TiTaN2O (Fmmm)

This crystal was derived from LaTaN2O (C2/m) by replacing La by Ti.

How was it computed?
The geometry is from PBEsol (Quantum ESPRESSO, 50 Ry cutoff) under symmetry constraints. Single-point runs followed with SCAN (VASP). Values from the machine-learned potential MACE-MPA-0 follow a separate relaxation.

Computing times, on virtual CPUs of a shared server
Method | k-points | One run
PBEsol (Quantum ESPRESSO) | 7×7×7 | 4.2 min on 8 CPUs
SCAN (VASP) | 7×7×7 | not given
MACE-MPA-0 | n/a | under 1 s on 1 CPU
One run is the wall time to compute the 10-atom cell from scratch, at fixed geometry with those k-points, plus any analysis of its bands, orbitals and charges, which differs between methods.

A machine-learned potential finds that this structure, once disturbed, distorts and gains at least 335 meV per atom. The density of states is a broadened average over interpolated bands, and can be 20% or more from the value at the Fermi level itself. The spins were started parallel, and another order may lie lower.

What does the calculation predict?
Property | PBEsol | MACE-MPA-0 | SCAN
Formation energy (eV/atom) | −1.350 | −1.361 | n/a
Spin moment per atom (μB) | 0.18 | n/a | 0.20
Volume per atom (Å³) | 11.29 | 11.63 | n/a
Density of states at E_F (states/eV per atom) | 0.48 | n/a | 0.23

It has no band gap in PBEsol, and the states at the Fermi level are mainly Ti d. All-electron LDA in the program FLEUR disagrees on the spin moment per atom, giving 0.00 μB.

What is known of its stability?
At 0 K, MACE-MPA-0 finds it unstable, with imaginary vibration at the zone centre (down to 320i cm⁻¹).

Where are the atoms?
The crystal is orthorhombic (Fmmm). Its primitive cell in extended XYZ format, in Å:
10
Lattice="-3.7919 0 3.6923 3.7919 0 3.6923 0 4.0323 -3.6923" pbc="T T T"
N 1.896 2.016 1.846
N 0 0 2.585
N -1.896 2.016 1.846
N 0 0 4.8
O -2.611 0 3.692
O 2.611 0 3.692
Ti 0 2.316 0
Ti 0 1.716 3.692
Ta 1.896 0 1.846
Ta -1.896 0 1.846